Relaxed structures: TiCo3

The outermost plane of Co on both faces of a (111) film of TiCo3 was replaced by Al, Rh or Pt. The film has 16 atoms in its cell. They relaxed, at the in-plane lattice that an earlier step gave it.

A (111) film of TiCo3, about 8 Å thick, spin-polarized, relaxed in PBEsol:
16
Lattice="5.0151 0 0 -2.5075 4.3432 0 0 0 19.1431" pbc="T T F"
Ti 2.508 1.448 6.49
Co 0 1.435 6.551
Co -1.264 3.625 6.551
Co 1.264 3.625 6.551
Co 1.26 0.727 8.519
Co 3.756 0.727 8.519
Co 2.508 2.889 8.519
Ti 0 2.895 8.587
Ti 0 0 10.556
Co 2.508 0.007 10.624
Co 1.26 2.168 10.624
Co 3.756 2.168 10.624
Co 0 1.46 12.592
Co -1.243 3.613 12.592
Co 1.243 3.613 12.592
Ti 2.508 1.448 12.653

A (111) film of TiCo3, about 8 Å thick, with Al for the outermost Co, relaxed in PBEsol:
16
Lattice="5.0151 0 0 -2.5075 4.3432 0 0 0 19.164" pbc="T T F"
Al 0 1.434 6.222
Al -1.266 3.626 6.222
Al 1.266 3.626 6.222
Ti 2.508 1.448 6.739
Co 1.246 0.719 8.546
Co 3.769 0.719 8.546
Co 2.508 2.905 8.546
Ti 0 2.895 8.648
Ti 0 0 10.516
Co -1.246 2.176 10.618
Co 1.246 2.176 10.618
Co 0 4.334 10.618
Ti 2.508 1.448 12.425
Al 0 1.462 12.942
Al -1.242 3.612 12.942
Al 1.242 3.612 12.942

A (111) film of TiCo3, about 8 Å thick, with Rh for the outermost Co, spin-polarized, relaxed in PBEsol:
16
Lattice="5.0151 0 0 -2.5075 4.3432 0 0 0 19.164" pbc="T T F"
Rh 0 1.444 6.432
Rh -1.257 3.621 6.432
Rh 1.257 3.621 6.432
Ti 2.508 1.448 6.6
Ti 0 2.895 8.537
Co 1.266 0.731 8.587
Co 3.749 0.731 8.587
Co 2.508 2.881 8.587
Ti 0 0 10.627
Co 2.508 0.015 10.577
Co 1.266 2.164 10.577
Co 3.749 2.164 10.577
Ti 2.508 1.448 12.563
Rh 0 1.451 12.732
Rh -1.251 3.617 12.732
Rh 1.251 3.617 12.732

A (111) film of TiCo3, about 8 Å thick, with Pt for the outermost Co, spin-polarized, relaxed in PBEsol:
16
Lattice="5.0151 0 0 -2.5075 4.3432 0 0 0 19.164" pbc="T T F"
Pt 0 1.448 6.249
Pt -1.254 3.619 6.249
Pt 1.254 3.619 6.249
Ti 2.508 1.448 6.67
Ti 0 2.895 8.414
Co 1.246 0.72 8.621
Co 3.769 0.72 8.621
Co 2.508 2.904 8.621
Co -1.246 2.176 10.543
Co 1.246 2.176 10.543
Co 0 4.335 10.543
Ti 0 0 10.75
Ti 2.508 1.448 12.494
Pt 0 1.448 12.915
Pt -1.254 3.619 12.915
Pt 1.254 3.619 12.915
